Computed properties of HfZrPtP (P21/m)

This crystal was built from HfZrNiP (P21/m; itself made from Zr2CoP by substitution) by replacing Ni by Pt.

VASP relaxed the cell in PBE, with PBE PAW potentials (P, Zr_sv, Hf_pv, Pt), a 500 eV cutoff, Gaussian smearing of 0.1 eV. A copy was also relaxed with the machine-learned potential MACE-MPA-0.

Computing times, on virtual CPUs of a shared server
Method | k-points | One run
PBE (VASP) | 8×11×6 | 2.1 min on 4 CPUs
MS2 (VASP) | 8×11×6 | 4 min on 12 CPUs
MACE-MPA-0 | n/a | under 1 s on 1 CPU
One run is the wall time to compute the 8-atom cell from scratch, at fixed geometry with those k-points, plus any analysis of its bands, orbitals and charges, which differs between methods.

The density of states is a broadened average over interpolated bands, and can be 20% or more from the value at the Fermi level itself. The formation energy's elemental references include orthorhombic P.

{"space_group": "P21/m (No. 11)", "abc_angstrom": [5.409, 3.72, 7.673], "angles": [90, 109.75, 90], "sites": [["P", "2e", 0.8829, 0.25, 0.2015], ["Pt", "2e", 0.3672, 0.25, 0.7086], ["Zr", "2e", 0.2154, 0.75, 0.4174], ["Hf", "2e", 0.2752, 0.25, 0.0671]]}

At 0 K, MACE-MPA-0 finds no imaginary vibration in a supercell of 32 atoms.

Formation energy (eV/atom): PBE gives −1.141, MACE-MPA-0 gives −1.128
Volume per atom (Å³): PBE gives 18.17, MACE-MPA-0 gives 17.93
Bulk modulus (GPa): MACE-MPA-0 gives 155
Density of states at E_F (states/eV per atom): PBE gives 0.48

It has no band gap in PBE, and the states at the Fermi level are mainly Hf d and Zr d.